Computed properties of AsBiO4 (Cmcm)

AsBiO4 was derived from PVO4 (Cmcm) by replacing P by As, then replacing V by Bi.

The geometry is from PBE (VASP, 520 eV cutoff) under symmetry constraints. Single-point runs followed with the hybrid HSE06 (VASP) and r2SCAN+rVV10 (VASP). Values from the machine-learned potential CHGNet 0.3.0 follow a separate relaxation.

Computing times, on virtual CPUs of a shared server
Method | k-points | One run
PBE (VASP) | 5×5×4 | 4 min on 1 CPU
r2SCAN+rVV10 (VASP) | 5×5×4 | 7.4 min on 2 CPUs
HSE06 (VASP) | 3×3×2 | 6.4 min on 4 CPUs
CHGNet 0.3.0 | n/a | under 1 s on 1 CPU
One run is the wall time to compute the 12-atom cell from scratch, at fixed geometry with those k-points, plus any analysis of its bands, orbitals and charges, which differs between methods.

A machine-learned potential finds that this structure, once disturbed, distorts and gains at least 24 meV per atom. The HSE06 k-mesh misses a band edge, which was reached by a step of 0.12 eV along the PBE bands. Spin-orbit coupling is left out of the properties listed below, though the crystal holds Bi.

Orthorhombic, Cmcm (No. 63), with a = 5.813 Å, b = 8.649 Å, c = 7.773 Å
O 8g (0.252, 0.476, 1/4), 8f (0, 0.236, 0.560)
As 4c (0, 0.139, 3/4)
Bi 4b (0, 1/2, 0)

Bi has 6 O at 2.33 to 2.44 Å; As has 4 O at 1.70 to 1.75 Å.

Band gap (eV): PBE gives 1.92, HSE06 gives 2.98, r2SCAN+rVV10 gives 2.23
Formation energy (eV/atom): PBE gives −1.268
Volume per atom (Å³): PBE gives 16.28, CHGNet 0.3.0 gives 16.23
Bulk modulus (GPa): PBE gives 50, CHGNet 0.3.0 gives 43
Harmonic-mean electron mass (m_e): PBE gives 0.501
Harmonic-mean hole mass (m_e): PBE gives 0.61
Mean electronic permittivity: PBE gives 4.52

In PBE the gap is indirect; the valence edge is mainly O p; the conduction edge is mainly Bi p.

A sample of this composition has been made, with a cell that fits I41/a (Sejkora et al., 1994).

At 0 K, PBE finds it unstable, with imaginary vibration at the zone centre (down to 102i cm⁻¹).